Monoclinic Si5GeS12 from first principles

This crystal was derived from GeS2 (Fdd2) by replacing 83.3% of the Ge by Si in an ordered pattern.

The geometry is from r2SCAN (our DFT code, 500 eV cutoff) under symmetry constraints. Single-point runs followed with the hybrid HSE06 (VASP). Values from PBEsol (our DFT code) follow a separate relaxation.

Computing times, on virtual CPUs of a shared Intel Xeon server
Method | k-points | One run
r2SCAN (our DFT code) | 4×4×4 | 3.7 min on 2 CPUs
PBEsol (our DFT code) | 4×4×4 | 5 min on 1 CPU
HSE06 (VASP) | 2×2×2 | not given
One run is the wall time to compute the 18-atom cell from scratch, at fixed geometry with those k-points, plus any analysis of its bands, orbitals and charges, which differs between methods.

The formation energy's elemental references include the S8 molecule.

Property | r2SCAN | HSE06 | PBEsol
Band gap (eV) | 3.07 | 3.88 | 2.58
Formation energy (eV/atom) | −0.716 | n/a | −0.626
Volume per atom (Å³) | 25.91 | n/a | 25.50
Mean static permittivity | 5.8 | n/a | 6.5
Harmonic-mean electron mass (m_e) | 2.576 | n/a | n/a
Mean electronic permittivity | 4.07 | n/a | 4.52

In r2SCAN the gap is indirect; the valence edge is mainly S p; the conduction edge is mainly S p and Ge s. The machine-learned potential PET-OMat-S+D3(BJ) has no result, as it relaxes the crystal to another structure.

At 0 K, r2SCAN finds no imaginary vibration at the zone centre.

Monoclinic, C2 (No. 5), with a = 10.808 Å, b = 7.774 Å, c = 12.327 Å, β = 115.8°
S 4c (0.1158, 0.839, 0.1427), 4c (0.0310, 0.083, 0.6507), 4c (0.2074, 0.266, 0.2553), 4c (0.4514, 0.013, 0.2441), 4c (0.1931, 0.413, 0.5524), 4c (0.3637, 0.660, 0.0483)
Si 2a (0, 0.014, 0), 4c (0.0031, 0.249, 0.7753), 4c (0.2690, 0.001, 0.2718)
Ge 2b (0, 0.263, 1/2)

Si has 4 S at 2.13 to 2.15 Å; Ge has 4 S at 2.23 Å.